Relaxed structures: KNbO3

In KNbO3, every K atom was replaced by Na or Cs. Each began in the structure of KNbO3, and the atoms and the lattice relaxed within its symmetry.

KNbO3 (P4mm), relaxed in HSE06 (VASP):
{"group": "P4mm", "cell": {"a": 3.956, "c": 4.127}, "sites": [["K", "1a", 0, 0, 0.9973], ["Nb", "1b", 0.5, 0.5, 0.4791], ["O", "1b", 0.5, 0.5, 0.0377], ["O", "2c", 0, 0.5, 0.5254]]}

KNbO3 (P4mm), relaxed in WC (GPAW):
{"group": "P4mm", "cell": {"a": 3.96, "c": 4.078}, "sites": [["K", "1a", 0, 0, 0.9984], ["Nb", "1b", 0.5, 0.5, 0.4824], ["O", "1b", 0.5, 0.5, 0.0319], ["O", "2c", 0, 0.5, 0.5261]]}

KNbO3 (P4mm), relaxed in SCAN+rVV10 (VASP):
{"group": "P4mm", "cell": {"a": 3.968, "c": 4.071}, "sites": [["K", "1a", 0, 0, 0.0007], ["Nb", "1b", 0.5, 0.5, 0.4845], ["O", "1b", 0.5, 0.5, 0.03], ["O", "2c", 0, 0.5, 0.5249]]}

NaNbO3 (P4mm), unstable to distortion according to a learned potential, relaxed in HSE06 (VASP):
{"group": "P4mm", "cell": {"a": 3.9, "c": 4.055}, "sites": [["Na", "1a", 0, 0, 0.9451], ["Nb", "1b", 0.5, 0.5, 0.4873], ["O", "1b", 0.5, 0.5, 0.0385], ["O", "2c", 0, 0.5, 0.547]]}

NaNbO3 (P4mm), unstable to distortion according to a learned potential, relaxed in WC (GPAW):
{"group": "P4mm", "cell": {"a": 3.907, "c": 4.043}, "sites": [["Na", "1a", 0, 0, 0.9471], ["Nb", "1b", 0.5, 0.5, 0.4876], ["O", "1b", 0.5, 0.5, 0.0364], ["O", "2c", 0, 0.5, 0.5469]]}

NaNbO3 (P4mm), unstable to distortion according to a learned potential, relaxed in SCAN+rVV10 (VASP):
{"group": "P4mm", "cell": {"a": 3.907, "c": 4.04}, "sites": [["Na", "1a", 0, 0, 0.939], ["Nb", "1b", 0.5, 0.5, 0.4896], ["O", "1b", 0.5, 0.5, 0.0362], ["O", "2c", 0, 0.5, 0.55]]}

CsNbO3 (P4mm), relaxed in HSE06 (VASP):
{"group": "P4mm", "cell": {"a": 3.812, "c": 6.22}, "sites": [["Cs", "1a", 0, 0, 0.9244], ["Nb", "1b", 0.5, 0.5, 0.4395], ["O", "1b", 0.5, 0.5, 0.1554], ["O", "2c", 0, 0.5, 0.5228]]}

CsNbO3 (P4mm), relaxed in PBEsol (VASP):
{"group": "P4mm", "cell": {"a": 3.819, "c": 6.048}, "sites": [["Cs", "1a", 0, 0, 0.9277], ["Nb", "1b", 0.5, 0.5, 0.4405], ["O", "1b", 0.5, 0.5, 0.1459], ["O", "2c", 0, 0.5, 0.5254]]}

CsNbO3 (P4mm), relaxed in WC (GPAW):
{"group": "P4mm", "cell": {"a": 3.816, "c": 6.033}, "sites": [["Cs", "1a", 0, 0, 0.9268], ["Nb", "1b", 0.5, 0.5, 0.4402], ["O", "1b", 0.5, 0.5, 0.1479], ["O", "2c", 0, 0.5, 0.525]]}

CsNbO3 (P4mm), relaxed in SCAN+rVV10 (VASP):
{"group": "P4mm", "cell": {"a": 3.824, "c": 6.049}, "sites": [["Cs", "1a", 0, 0, 0.9292], ["Nb", "1b", 0.5, 0.5, 0.44], ["O", "1b", 0.5, 0.5, 0.1465], ["O", "2c", 0, 0.5, 0.5246]]}
